Relaxed structures from a DFT study of Li on Y's site in Y2O3 (Ia-3)

They can include metastable forms and reference structures, such as a clean host or a free molecule. Learned potentials proposed many of the starting structures, and made any amorphous part.

A periodic cell (LiO48Y31, charge +2), relaxed in HSE06:
80
Lattice="0 0 -10.6087 0 10.6087 0 10.6087 0 0" pbc="T T T"
Y 0.013 5.288 -10.592
Y 7.978 7.641 -10.578
Y 8.023 2.296 -10.526
Y 2.695 3.037 -10.525
Y 2.808 8.238 -10.426
Li 10.481 10.509 -9.849
O 3.789 1.358 -9.626
O 6.835 3.888 -9.57
O 1.51 6.646 -9.584
O 9.068 9.181 -9.457
O 9.518 1.483 -9.161
O 1.062 3.807 -9.23
O 9.243 6.304 -9.157
O 6.354 6.769 -9.234
O 4.34 9.11 -9.206
O 1.431 9.474 -9.169
O 6.663 1.028 -9.125
O 3.929 4.237 -9.142
Y 5.32 2.634 -8.307
Y -0.001 7.963 -8.331
Y 7.628 5.29 -7.97
Y 2.975 10.591 -7.972
Y 8.306 10.59 -7.952
Y 2.311 5.297 -7.947
Y 0.001 2.608 -7.626
Y 5.339 7.925 -7.585
O 1.391 1.008 -6.79
O 9.236 4.226 -6.826
O 3.932 6.337 -6.787
O 6.687 9.541 -6.779
O 4.267 1.472 -6.716
O 6.35 3.795 -6.699
O 1.067 6.794 -6.691
O 9.604 9.108 -6.647
O 1.508 3.916 -6.361
O 9.15 1.355 -6.296
O 6.815 6.662 -6.348
O 3.792 9.218 -6.337
Y 2.689 2.328 -5.36
Y 0.008 5.286 -5.388
Y 10.603 0.001 -5.308
Y 7.958 2.98 -5.34
Y 5.319 5.283 -5.314
Y 2.673 7.58 -5.299
Y 7.948 8.299 -5.34
Y 5.318 10.599 -5.348
O 6.812 1.348 -4.269
O 3.857 3.895 -4.251
O 9.12 6.669 -4.283
O 1.5 9.181 -4.069
O 9.556 3.846 -3.98
O 1.113 1.522 -3.943
O 4.264 6.765 -3.917
O 6.337 9.113 -3.918
O 3.966 1.038 -3.816
O 6.708 4.245 -3.821
O 1.371 6.284 -3.824
O 9.227 9.525 -3.81
Y 10.515 7.828 -3.127
Y 5.377 2.649 -2.996
Y 2.396 0.06 -2.785
Y 3.04 5.27 -2.66
Y 8.278 5.292 -2.663
Y 7.581 10.519 -2.71
Y 0.042 2.819 -2.451
Y 5.281 7.925 -2.294
O 9.539 0.972 -1.573
O 1.437 4.177 -1.491
O 6.708 6.349 -1.505
O 6.516 1.458 -1.395
O 4.286 3.755 -1.369
O 9.654 6.852 -1.382
O 3.737 9.517 -1.44
O 0.109 0.265 -1.183
O 1.205 1.191 -1.102
O 9.145 3.887 -1.111
O 6.742 9.213 -1.069
O 3.847 6.645 -1.026
Y 5.342 0.017 0
Y 5.362 5.274 -0.018

A periodic cell (LiO48Y31, charge +1, net moment 1 μB), relaxed in HSE06:
80
Lattice="0 0 -10.6087 0 10.6087 0 10.6087 0 0" pbc="T T T"
Y 5.306 0.022 -10.608
Y 2.64 2.998 -10.605
Y 7.941 7.626 -10.589
Y 2.839 8.138 -10.595
O 0.811 9.551 -10.552
O 6.802 3.909 -9.557
O 3.822 1.389 -9.525
O 1.467 6.806 -9.491
O 9.024 9.084 -9.383
O 9.52 1.548 -9.211
O 1.062 3.862 -9.218
O 6.31 6.792 -9.221
O 4.115 9.117 -9.156
O 6.665 1.018 -9.117
O 3.94 4.282 -9.106
O 9.203 6.268 -9.101
Y 5.338 2.676 -8.314
Y 10.434 7.821 -8.263
Y 8.345 0.007 -7.992
Y 2.316 5.314 -7.93
Y 7.586 5.268 -7.936
Y 3.145 0.108 -7.838
Y 10.596 2.638 -7.641
Y 5.319 7.946 -7.569
O 1.397 0.951 -6.87
O 9.232 4.253 -6.786
O 3.921 6.369 -6.757
O 6.694 9.571 -6.776
O 4.296 1.495 -6.661
O 6.35 3.803 -6.664
O 1.033 6.789 -6.652
O 9.613 9.105 -6.638
O 1.507 3.904 -6.354
O 9.165 1.376 -6.314
O 6.799 6.685 -6.339
O 3.828 9.256 -6.289
Y 2.666 2.333 -5.295
Y 7.98 2.986 -5.288
Y 0.014 5.266 -5.301
Y 5.316 5.303 -5.287
Y 2.65 7.62 -5.262
Y 7.957 8.32 -5.305
Y 0.005 10.607 -5.278
Y 5.367 10.603 -5.254
O 3.824 3.915 -4.261
O 9.133 6.685 -4.256
O 6.821 1.376 -4.227
O 1.493 9.221 -4.09
O 1.077 1.516 -3.965
O 9.569 3.824 -3.918
O 4.255 6.784 -3.91
O 6.365 9.112 -3.908
O 3.943 1.058 -3.8
O 6.697 4.263 -3.802
O 1.376 6.339 -3.803
O 9.231 9.55 -3.809
Y 10.532 7.897 -3.058
Y 5.333 2.657 -2.985
Y 3.007 5.272 -2.661
Y 7.652 0.013 -2.605
Y 2.361 0.117 -2.646
Y 8.307 5.293 -2.637
Y 0.009 2.654 -2.301
Y 5.341 7.943 -2.326
O 9.196 1.155 -1.548
O 1.391 4.306 -1.465
O 6.696 6.344 -1.497
O 3.878 9.507 -1.464
O 6.308 1.463 -1.363
O 4.262 3.798 -1.381
O 9.595 6.842 -1.362
O 1.539 1.442 -1.115
O 1.034 9.057 -1.141
O 9.129 3.967 -1.024
O 3.859 6.632 -1.046
O 6.766 9.224 -1.021
Li 10.424 0.65 -0.123
Y 7.987 2.289 -0.002
Y 0 5.291 -0.006
Y 5.348 5.252 -0.008

A periodic cell (LiO48Y31), relaxed in HSE06:
80
Lattice="0 0 -10.6087 0 10.6087 0 10.6087 0 0" pbc="T T T"
Y 0.012 5.287 -10.606
Y 7.93 7.619 -10.597
Y 2.814 8.19 -10.595
O 1.115 9.559 -9.962
O 3.836 1.394 -9.557
O 6.811 3.915 -9.566
O 1.51 6.708 -9.534
O 8.924 9.125 -9.417
O 9.502 1.535 -9.19
O 1.055 3.829 -9.216
O 6.312 6.784 -9.224
O 4.201 9.122 -9.175
O 6.66 1.027 -9.127
O 3.948 4.283 -9.107
O 9.234 6.324 -9.111
Y 10.518 7.963 -8.419
Y 5.335 2.67 -8.327
Y 8.32 0.011 -7.985
Y 7.61 5.288 -7.956
Y 3.096 0.085 -7.93
Y 2.302 5.311 -7.943
Y 10.594 2.62 -7.64
Y 5.316 7.948 -7.579
O 1.391 0.948 -6.863
O 9.231 4.25 -6.798
O 3.921 6.365 -6.77
O 6.681 9.564 -6.773
O 4.263 1.472 -6.7
O 6.356 3.804 -6.683
O 1.033 6.823 -6.697
O 9.629 9.115 -6.685
O 9.167 1.368 -6.29
O 1.498 3.905 -6.345
O 6.808 6.679 -6.344
O 3.786 9.248 -6.328
Y 2.648 2.3 -5.299
Y 7.982 2.988 -5.296
Y 0.008 5.293 -5.326
Y 5.311 5.295 -5.305
Y 2.628 7.616 -5.279
Y 7.975 8.319 -5.33
Y 0.013 10.59 -5.276
Y 5.327 10.592 -5.275
O 6.797 1.371 -4.255
O 3.82 3.903 -4.279
O 9.145 6.702 -4.242
O 1.06 1.489 -3.964
O 1.484 9.2 -4.047
O 9.575 3.828 -3.93
O 4.251 6.783 -3.939
O 6.365 9.102 -3.94
O 3.923 1.037 -3.803
O 6.694 4.253 -3.811
O 1.364 6.345 -3.811
O 9.234 9.532 -3.812
Y 5.314 2.643 -2.999
Y 10.538 7.901 -2.998
Y 3.005 5.274 -2.67
Y 7.643 0.011 -2.626
Y 2.337 0.082 -2.574
Y 8.318 5.279 -2.644
Y 0.018 2.629 -2.286
Y 5.335 7.937 -2.34
O 9.197 1.119 -1.552
O 1.389 4.326 -1.473
O 6.692 6.332 -1.51
O 3.922 9.508 -1.487
O 6.321 1.466 -1.381
O 4.272 3.805 -1.393
O 9.576 6.805 -1.364
O 1.597 1.513 -1.165
O 3.857 6.633 -1.084
O 6.775 9.219 -1.06
O 9.131 3.944 -1.032
O 1.022 9.232 -0.82
Y 5.322 0.01 -0.013
Li 10.39 0.3 -0.04
Y 8.009 2.271 -0.005
Y 2.646 3.012 -0.009
Y 5.336 5.265 -0.017

A periodic cell (LiO48Y31, charge -1, net moment 1 μB), relaxed in HSE06:
80
Lattice="0 0 -10.6087 0 10.6087 0 10.6087 0 0" pbc="T T T"
Y 7.979 7.611 -10.595
O 3.845 1.373 -9.555
O 6.783 3.925 -9.579
O 1.503 6.664 -9.57
O 8.993 9.126 -9.425
O 9.449 1.65 -9.156
O 1.048 3.787 -9.21
O 6.351 6.775 -9.222
O 4.299 9.116 -9.221
O 6.725 1.057 -9.137
O 3.93 4.253 -9.112
O 9.243 6.298 -9.126
O 1.43 9.53 -9.112
Y 0.003 8.008 -8.352
Y 5.318 2.646 -8.307
Y 2.314 5.319 -7.965
Y 7.623 5.293 -7.97
Y 8.289 10.523 -7.97
Y 2.992 10.592 -7.98
Y 5.316 7.947 -7.608
Y 0.071 2.71 -7.53
O 1.402 1.06 -6.782
O 9.25 4.276 -6.768
O 3.936 6.341 -6.797
O 6.692 9.553 -6.789
O 4.281 1.489 -6.68
O 6.367 3.811 -6.684
O 1.053 6.797 -6.689
O 9.584 9.114 -6.653
O 9.135 1.4 -6.418
O 3.826 9.222 -6.354
O 1.516 3.94 -6.323
O 6.81 6.676 -6.348
Y 2.675 2.284 -5.288
Y 7.972 3.001 -5.297
Y 0.007 5.331 -5.28
Y 5.317 5.302 -5.303
Y 2.653 7.611 -5.309
Y 7.973 8.297 -5.29
Y 0.014 10.602 -5.305
Y 5.308 10.601 -5.302
O 6.807 1.374 -4.275
O 3.821 3.923 -4.26
O 9.127 6.688 -4.253
O 1.486 9.231 -4.296
O 1.046 1.483 -3.933
O 9.581 3.814 -3.92
O 4.269 6.789 -3.932
O 6.352 9.103 -3.935
O 3.931 1.036 -3.821
O 6.697 4.253 -3.815
O 1.392 6.359 -3.808
O 9.239 9.569 -3.815
Y 5.299 2.646 -3.018
Y 0.025 7.983 -2.966
Y 3.004 5.308 -2.639
Y 8.325 5.307 -2.645
Y 2.298 10.594 -2.616
Y 7.633 10.607 -2.639
Y 0.008 2.593 -2.262
Y 5.317 7.949 -2.304
O 9.124 1.172 -1.57
O 1.398 4.263 -1.474
O 6.684 6.331 -1.498
O 3.962 9.565 -1.486
O 6.285 1.474 -1.4
O 4.268 3.807 -1.387
O 9.579 6.791 -1.379
O 1.149 9.053 -1.426
O 1.55 1.377 -1.076
O 6.801 9.216 -1.051
O 9.118 3.95 -1.034
O 3.828 6.679 -1.046
Y 7.899 2.315 -0.11
Li 0.511 10.435 -0.131
Y 2.647 2.964 -0.011
Y 0.009 5.298 -0.001
Y 5.301 5.303 -0.002
Y 2.642 8.309 0.001
Y 5.312 10.584 0.001

A periodic cell (LiO48Y31, charge -2), relaxed in HSE06:
80
Lattice="0 0 -10.6087 0 10.6087 0 10.6087 0 0" pbc="T T T"
Y 0.008 5.299 -10.604
Y 7.978 7.621 -10.59
Y 2.625 8.319 -10.606
O 3.82 1.377 -9.558
O 6.792 3.915 -9.573
O 1.5 6.669 -9.572
O 9.016 9.143 -9.455
O 1.062 3.816 -9.218
O 6.35 6.778 -9.225
O 4.293 9.114 -9.226
O 6.665 1.024 -9.124
O 9.453 1.618 -9.136
O 3.938 4.26 -9.11
O 9.235 6.306 -9.121
O 1.433 9.509 -9.083
Y 5.317 2.637 -8.314
Y 10.604 8.01 -8.34
Y 8.345 0.016 -8.008
Y 2.306 5.307 -7.962
Y 7.621 5.283 -7.971
Y 2.983 10.592 -7.979
Y 10.597 2.64 -7.618
Y 5.327 7.965 -7.613
O 1.391 1.047 -6.793
O 9.232 4.266 -6.776
O 3.939 6.348 -6.798
O 6.696 9.567 -6.792
O 4.269 1.493 -6.682
O 6.357 3.803 -6.68
O 1.049 6.796 -6.689
O 9.592 9.122 -6.663
O 6.81 6.675 -6.352
O 3.823 9.222 -6.353
O 9.139 1.384 -6.295
O 1.51 3.936 -6.336
Y 0.007 0.001 -5.297
Y 2.653 2.295 -5.304
Y 7.978 2.994 -5.286
Y 0.008 5.309 -5.302
Y 5.314 5.3 -5.306
Y 2.648 7.61 -5.314
Y 7.976 8.311 -5.312
Y 5.311 10.605 -5.311
O 6.786 1.381 -4.268
O 3.818 3.925 -4.261
O 9.119 6.68 -4.261
O 1.494 9.222 -4.284
O 1.05 1.49 -3.938
O 9.581 3.824 -3.918
O 4.265 6.792 -3.931
O 6.345 9.101 -3.941
O 3.928 1.037 -3.821
O 6.689 4.257 -3.807
O 1.39 6.35 -3.814
O 9.23 9.552 -3.814
Y 5.3 2.636 -2.998
Y 0.019 7.978 -2.974
Y 7.625 0.013 -2.641
Y 3.003 5.307 -2.642
Y 8.322 5.301 -2.641
Y 2.29 10.6 -2.611
Y 0.013 2.602 -2.275
Y 5.313 7.956 -2.303
O 9.14 1.164 -1.623
O 1.395 4.287 -1.478
O 6.682 6.335 -1.501
O 3.949 9.562 -1.495
O 6.302 1.472 -1.387
O 4.264 3.813 -1.384
O 9.569 6.794 -1.38
O 1.123 9.057 -1.421
O 1.569 1.414 -1.106
O 6.798 9.216 -1.055
O 9.129 3.949 -1.03
O 3.825 6.68 -1.046
Y 8.013 2.27 -0.016
Y 2.639 2.975 -0.01
Y 5.312 5.295 -0.002
Li 0.313 10.491 -0.048
Y 5.312 10.6 -0.001

A periodic cell (LiO48Y31, charge -1, net moment 1 μB), relaxed in HSE06:
80
Lattice="0 0 -10.6087 0 10.6087 0 10.6087 0 0" pbc="T T T"
Y 7.986 7.624 -10.6
O 6.793 3.915 -9.576
O 1.478 6.704 -9.559
O 3.834 1.383 -9.544
O 9.113 9.142 -9.481
O 1.069 3.831 -9.222
O 6.347 6.797 -9.23
O 4.167 9.104 -9.216
O 6.665 1.003 -9.125
O 9.456 1.615 -9.137
O 3.944 4.264 -9.111
O 9.217 6.281 -9.125
O 1.464 9.445 -8.975
Y 5.337 2.652 -8.321
Y 10.52 7.888 -8.286
Y 8.368 0.002 -8.018
Y 2.317 5.307 -7.959
Y 7.608 5.277 -7.96
Y 3.077 0.06 -7.898
Y 10.601 2.643 -7.627
Y 5.318 7.959 -7.608
O 1.411 1.037 -6.815
O 9.235 4.269 -6.777
O 3.938 6.356 -6.792
O 6.699 9.566 -6.797
O 4.295 1.505 -6.666
O 6.361 3.804 -6.679
O 1.047 6.776 -6.676
O 9.584 9.101 -6.662
O 6.801 6.678 -6.355
O 9.146 1.374 -6.308
O 1.517 3.93 -6.341
O 3.849 9.241 -6.328
Y 2.658 2.311 -5.289
Y 7.985 2.988 -5.292
Y 0.014 5.292 -5.287
Y 5.316 5.301 -5.303
Y 2.651 7.615 -5.307
Y 7.972 8.303 -5.309
Y 0.012 10.6 -5.309
Y 5.345 10.607 -5.282
O 3.828 3.922 -4.257
O 9.125 6.676 -4.259
O 1.498 9.224 -4.278
O 6.813 1.38 -4.244
O 1.051 1.488 -3.953
O 9.579 3.814 -3.917
O 4.268 6.79 -3.93
O 6.366 9.106 -3.925
O 3.94 1.044 -3.818
O 6.692 4.255 -3.813
O 1.396 6.354 -3.81
O 9.235 9.555 -3.821
Y 5.313 2.637 -2.989
Y 0.015 7.978 -2.981
Y 3.005 5.295 -2.653
Y 2.297 0.006 -2.627
Y 7.643 0.003 -2.626
Y 8.32 5.295 -2.645
Y 0.017 2.609 -2.282
Y 5.326 7.948 -2.314
O 9.206 1.093 -1.562
O 1.395 4.284 -1.479
O 6.69 6.34 -1.496
O 3.947 9.548 -1.502
O 6.319 1.46 -1.377
O 4.266 3.812 -1.38
O 9.573 6.786 -1.381
O 1.092 9.097 -1.413
O 1.557 1.419 -1.122
O 3.817 6.681 -1.058
O 9.132 3.93 -1.04
O 6.793 9.215 -1.034
Li 10.605 0.059 -0.468
Y 2.625 8.284 -0.089
Y 8.02 2.263 -0.002
Y 2.636 2.969 -0.009
Y 0.005 5.285 -0.009
Y 5.315 5.295 -0.004
Y 5.306 10.605 -0.007

A periodic cell (LiO48Y31, charge +3, net moment 1 μB), relaxed in HSE06:
80
Lattice="0 0 -10.6087 0 10.6087 0 10.6087 0 0" pbc="T T T"
Y 5.342 0.021 -10.607
Y 0.02 5.291 -10.597
Y 8.015 2.298 -10.525
Y 2.688 3.025 -10.526
Y 2.832 8.226 -10.427
Li 0.022 10.606 -9.79
O 3.788 1.353 -9.622
O 6.842 3.894 -9.565
O 1.524 6.634 -9.568
O 9.023 9.265 -9.519
O 1.044 3.803 -9.228
O 6.341 6.756 -9.245
O 4.351 9.111 -9.206
O 1.441 9.459 -9.156
O 6.664 1.037 -9.115
O 9.516 1.445 -9.149
O 3.922 4.224 -9.138
O 9.241 6.433 -9.146
Y 5.318 2.637 -8.297
Y 0.1 7.924 -8.279
Y 7.623 5.299 -7.96
Y 2.995 10.592 -7.96
Y 8.264 0.073 -7.856
Y 2.331 5.277 -7.94
Y 0.011 2.621 -7.615
Y 5.331 7.921 -7.582
O 1.389 1.007 -6.794
O 9.242 4.238 -6.837
O 3.932 6.331 -6.779
O 6.676 9.545 -6.768
O 4.267 1.471 -6.707
O 6.355 3.804 -6.7
O 1.072 6.798 -6.685
O 9.57 9.126 -6.734
O 1.509 3.91 -6.359
O 6.808 6.663 -6.355
O 9.15 1.37 -6.275
O 3.792 9.212 -6.333
Y 0.01 5.272 -5.374
Y 2.693 2.324 -5.347
Y 7.947 2.995 -5.329
Y 5.317 5.277 -5.309
Y 2.686 7.579 -5.283
Y 7.938 8.289 -5.346
Y 0.014 10.608 -5.306
Y 5.307 10.596 -5.331
O 6.81 1.347 -4.27
O 9.124 6.665 -4.296
O 3.855 3.892 -4.247
O 1.496 9.182 -4.075
O 9.557 3.842 -3.972
O 1.103 1.507 -3.936
O 4.263 6.761 -3.91
O 6.34 9.105 -3.913
O 3.958 1.031 -3.805
O 6.706 4.238 -3.815
O 1.368 6.284 -3.825
O 9.229 9.519 -3.844
Y 10.512 7.823 -3.132
Y 5.369 2.641 -2.991
Y 2.394 0.053 -2.775
Y 3.029 5.26 -2.658
Y 8.284 5.279 -2.676
Y 7.587 10.519 -2.721
Y 0.037 2.809 -2.441
Y 5.27 7.923 -2.305
O 9.527 0.957 -1.558
O 1.421 4.179 -1.479
O 6.702 6.334 -1.503
O 6.524 1.453 -1.392
O 4.271 3.742 -1.363
O 9.636 6.833 -1.394
O 3.75 9.507 -1.44
O 0.1 0.244 -1.17
O 1.197 1.174 -1.074
O 9.148 3.886 -1.098
O 6.766 9.207 -1.058
O 3.845 6.636 -1.027
Y 5.339 5.248 -0.013
Y 7.904 7.56 -0.045

A periodic cell (LiO48Y31, charge +2), relaxed in DD-RSH-CAM:
80
Lattice="0 0 -10.6087 0 10.6087 0 10.6087 0 0" pbc="T T T"
Y 5.339 0.019 -10.606
Y 0.014 5.292 -10.592
Y 7.983 7.635 -10.584
Y 8.02 2.302 -10.517
Y 2.706 3.054 -10.521
Y 2.824 8.232 -10.408
Li 10.473 10.5 -9.849
O 3.796 1.371 -9.617
O 6.831 3.885 -9.563
O 1.511 6.646 -9.579
O 9.065 9.17 -9.445
O 9.506 1.482 -9.154
O 1.071 3.816 -9.227
O 9.242 6.306 -9.165
O 6.365 6.766 -9.227
O 4.343 9.119 -9.196
O 1.442 9.461 -9.156
O 6.663 1.028 -9.132
O 3.933 4.237 -9.137
Y 5.329 2.633 -8.301
Y 0.002 7.964 -8.328
Y 7.631 5.285 -7.97
Y 2.975 10.594 -7.966
Y 8.307 10.589 -7.951
Y 2.31 5.301 -7.941
Y 10.605 2.609 -7.63
Y 5.342 7.927 -7.58
O 1.393 1.016 -6.782
O 9.232 4.221 -6.821
O 3.934 6.339 -6.779
O 6.69 9.539 -6.772
O 4.264 1.47 -6.717
O 6.354 3.804 -6.699
O 1.066 6.783 -6.69
O 9.599 9.113 -6.645
O 1.505 3.909 -6.367
O 6.808 6.663 -6.355
O 9.158 1.359 -6.296
O 3.801 9.218 -6.337
Y 2.692 2.33 -5.357
Y 0.006 5.275 -5.394
Y 10.599 0.001 -5.31
Y 7.958 2.981 -5.34
Y 5.323 5.284 -5.311
Y 2.675 7.577 -5.303
Y 7.944 8.297 -5.344
Y 5.321 10.603 -5.349
O 6.806 1.352 -4.261
O 9.121 6.663 -4.29
O 3.863 3.895 -4.247
O 1.492 9.18 -4.067
O 9.552 3.852 -3.978
O 1.117 1.521 -3.946
O 4.258 6.758 -3.914
O 6.336 9.116 -3.917
O 3.962 1.035 -3.825
O 6.706 4.233 -3.825
O 1.371 6.285 -3.84
O 9.217 9.518 -3.818
Y 10.507 7.819 -3.146
Y 5.369 2.645 -2.995
Y 2.399 0.061 -2.8
Y 3.041 5.271 -2.659
Y 8.269 5.287 -2.666
Y 7.571 10.512 -2.712
Y 0.045 2.833 -2.458
Y 5.282 7.916 -2.296
O 9.552 0.992 -1.578
O 1.441 4.174 -1.487
O 6.709 6.346 -1.498
O 6.522 1.452 -1.393
O 4.289 3.772 -1.369
O 9.649 6.836 -1.404
O 3.727 9.511 -1.438
O 0.098 0.297 -1.184
O 1.186 1.195 -1.138
O 9.15 3.887 -1.116
O 6.727 9.208 -1.071
O 3.861 6.646 -1.02
Y 5.37 5.276 -0.011

A periodic cell (LiO48Y31, charge +1, net moment 1 μB), relaxed in DD-RSH-CAM:
80
Lattice="0 0 -10.6087 0 10.6087 0 10.6087 0 0" pbc="T T T"
Y 7.99 2.292 -10.607
Y 2.641 3.002 -10.607
Y 7.937 7.62 -10.587
Y 2.847 8.142 -10.598
O 6.79 3.906 -9.555
O 3.829 1.393 -9.514
O 1.453 6.832 -9.486
O 8.993 9.044 -9.34
O 9.517 1.546 -9.211
O 1.065 3.872 -9.219
O 6.31 6.782 -9.214
O 4.109 9.12 -9.153
O 6.667 1.021 -9.125
O 3.935 4.28 -9.111
O 9.193 6.249 -9.11
Y 5.341 2.676 -8.315
Y 10.404 7.789 -8.236
Y 8.343 0 -7.994
Y 2.309 5.316 -7.931
Y 7.58 5.26 -7.935
Y 3.164 0.111 -7.821
Y 10.595 2.636 -7.64
Y 5.317 7.943 -7.561
O 1.415 0.959 -6.86
O 9.229 4.246 -6.779
O 6.694 9.566 -6.763
O 4.302 1.495 -6.656
O 6.35 3.812 -6.667
O 3.916 6.37 -6.75
O 1.028 6.768 -6.647
O 9.607 9.104 -6.626
O 1.504 3.901 -6.359
O 9.176 1.378 -6.316
O 6.792 6.687 -6.342
O 3.843 9.254 -6.283
Y 2.668 2.339 -5.291
Y 7.978 2.985 -5.291
Y 0.013 5.254 -5.297
Y 5.316 5.303 -5.283
Y 2.65 7.614 -5.261
Y 7.95 8.322 -5.297
Y 0.006 10.607 -5.281
Y 5.374 10.607 -5.246
O 3.828 3.917 -4.253
O 9.134 6.683 -4.257
O 6.819 1.38 -4.218
O 1.488 9.218 -4.094
O 1.084 1.511 -3.967
O 9.561 3.825 -3.915
O 4.253 6.781 -3.904
O 6.367 9.12 -3.899
O 3.944 1.067 -3.806
O 6.699 4.258 -3.808
O 1.378 6.339 -3.812
O 9.229 9.546 -3.813
Y 10.527 7.89 -3.073
Y 5.333 2.659 -2.983
Y 2.366 0.122 -2.659
Y 3.009 5.275 -2.658
Y 7.654 0.015 -2.602
Y 8.306 5.292 -2.636
Y 0.011 2.658 -2.305
Y 5.345 7.946 -2.322
O 9.192 1.171 -1.549
O 1.395 4.308 -1.459
O 6.694 6.345 -1.491
O 3.884 9.507 -1.46
O 6.312 1.459 -1.363
O 4.26 3.809 -1.383
O 9.59 6.833 -1.373
O 1.069 9.063 -1.186
O 1.548 1.454 -1.135
O 9.136 3.967 -1.03
O 3.863 6.64 -1.042
O 6.761 9.223 -1.019
Li 10.419 0.67 -0.139
Y 5.307 0.028 -0.001
Y 5.345 5.256 -0.005
Y 10.604 5.292 -0.011
O 0.827 9.561 -0.021

A periodic cell (LiO48Y31), relaxed in DD-RSH-CAM:
80
Lattice="0 0 -10.6087 0 10.6087 0 10.6087 0 0" pbc="T T T"
Y 0.012 5.287 -10.608
Y 7.924 7.612 -10.596
Y 2.812 8.189 -10.594
O 1.094 9.529 -9.999
O 3.846 1.4 -9.55
O 6.804 3.911 -9.562
O 1.501 6.711 -9.525
O 8.894 9.101 -9.387
O 9.489 1.534 -9.184
O 1.058 3.833 -9.215
O 6.312 6.774 -9.221
O 4.19 9.131 -9.168
O 6.663 1.033 -9.131
O 3.945 4.282 -9.116
O 9.229 6.317 -9.119
Y 10.499 7.952 -8.416
Y 5.336 2.675 -8.328
Y 8.316 0.008 -7.981
Y 7.606 5.285 -7.956
Y 3.113 0.101 -7.913
Y 2.3 5.311 -7.944
Y 10.594 2.619 -7.638
Y 5.318 7.949 -7.577
O 1.4 0.954 -6.854
O 9.227 4.244 -6.794
O 3.916 6.37 -6.764
O 6.684 9.562 -6.76
O 4.271 1.471 -6.695
O 6.362 3.811 -6.684
O 1.036 6.813 -6.701
O 9.628 9.122 -6.682
O 9.174 1.374 -6.292
O 1.49 3.903 -6.347
O 6.8 6.685 -6.348
O 3.798 9.248 -6.328
Y 2.648 2.301 -5.3
Y 7.985 2.99 -5.29
Y 0.004 5.294 -5.331
Y 5.311 5.296 -5.306
Y 2.633 7.614 -5.28
Y 7.976 8.321 -5.327
Y 0.009 10.594 -5.277
Y 5.33 10.591 -5.268
O 6.793 1.373 -4.252
O 3.825 3.902 -4.274
O 9.149 6.702 -4.24
O 1.476 9.197 -4.05
O 1.064 1.484 -3.966
O 9.575 3.836 -3.926
O 4.248 6.777 -3.936
O 6.367 9.108 -3.934
O 3.923 1.045 -3.807
O 6.696 4.252 -3.818
O 1.368 6.346 -3.824
O 9.231 9.529 -3.817
Y 5.318 2.645 -2.998
Y 10.533 7.894 -3.011
Y 3.007 5.279 -2.668
Y 7.641 0.012 -2.627
Y 2.344 0.084 -2.583
Y 8.317 5.277 -2.641
Y 0.02 2.63 -2.288
Y 5.333 7.938 -2.338
O 9.194 1.129 -1.553
O 1.394 4.329 -1.466
O 6.692 6.335 -1.506
O 3.923 9.509 -1.479
O 6.322 1.457 -1.383
O 4.27 3.814 -1.397
O 9.572 6.799 -1.372
O 1.618 1.529 -1.191
O 3.864 6.637 -1.084
O 6.771 9.215 -1.062
O 9.142 3.942 -1.035
O 1.038 9.222 -0.828
Y 5.326 0.013 -0.012
Li 10.396 0.303 -0.045
Y 8.009 2.273 -0.007
Y 2.649 3.016 -0.01
Y 5.336 5.264 -0.017

A periodic cell (LiO48Y31, charge -1, net moment 1 μB), relaxed in DD-RSH-CAM:
80
Lattice="0 0 -10.6087 0 10.6087 0 10.6087 0 0" pbc="T T T"
Y 2.644 2.975 -10.603
Y 0.006 5.303 -10.591
Y 7.972 7.605 -10.583
Y 2.639 8.309 -10.603
Y 5.322 10.595 -10.604
Y 7.969 2.326 -10.522
O 3.826 1.374 -9.572
O 6.785 3.917 -9.556
O 1.485 6.668 -9.574
O 8.986 9.119 -9.425
O 1.064 3.819 -9.22
O 6.347 6.761 -9.221
O 4.308 9.127 -9.228
O 6.657 1.042 -9.121
O 9.421 1.633 -9.124
O 3.928 4.25 -9.12
O 9.23 6.292 -9.135
O 1.456 9.491 -9.086
Y 5.296 2.642 -8.304
Y 10.598 8.012 -8.348
Y 8.345 0.006 -7.997
Y 2.301 5.308 -7.961
Y 7.616 5.296 -7.956
Y 2.989 10.587 -7.98
Y 10.6 2.642 -7.608
Y 5.327 7.96 -7.612
O 1.395 1.045 -6.786
O 9.225 4.264 -6.769
O 3.935 6.349 -6.791
O 6.698 9.561 -6.78
O 4.264 1.483 -6.691
O 6.358 3.811 -6.685
O 1.052 6.793 -6.698
O 9.594 9.132 -6.653
O 3.827 9.217 -6.362
O 9.151 1.388 -6.294
O 1.501 3.934 -6.342
O 6.807 6.683 -6.349
Y 0.012 0.004 -5.301
Y 2.66 2.296 -5.314
Y 7.979 2.998 -5.301
Y 0.008 5.323 -5.316
Y 5.314 5.3 -5.311
Y 2.646 7.607 -5.317
Y 7.984 8.307 -5.323
Y 5.293 10.604 -5.332
O 6.776 1.367 -4.276
O 3.838 3.916 -4.256
O 9.13 6.69 -4.253
O 1.484 9.222 -4.271
O 1.068 1.498 -3.933
O 9.589 3.838 -3.922
O 4.265 6.782 -3.928
O 6.337 9.1 -3.94
O 3.934 1.045 -3.825
O 6.702 4.247 -3.823
O 1.398 6.348 -3.821
O 9.221 9.565 -3.789
Y 5.316 2.642 -3.005
Y 0.028 7.97 -2.967
Y 3.026 5.311 -2.654
Y 7.526 10.532 -2.716
Y 8.322 5.3 -2.648
Y 2.294 10.599 -2.616
Y 0.118 2.717 -2.322
Y 5.298 7.933 -2.29
O 9.158 1.172 -1.665
O 1.417 4.292 -1.478
O 6.685 6.324 -1.491
O 3.954 9.567 -1.483
O 6.417 1.464 -1.403
O 4.269 3.8 -1.384
O 9.566 6.769 -1.381
O 1.142 9.07 -1.415
O 1.512 1.418 -1.111
O 9.152 3.888 -1.065
O 3.837 6.676 -1.05
O 6.784 9.199 -1.073
Y 5.304 5.295 0.001
Li 0.524 10.473 -0.013
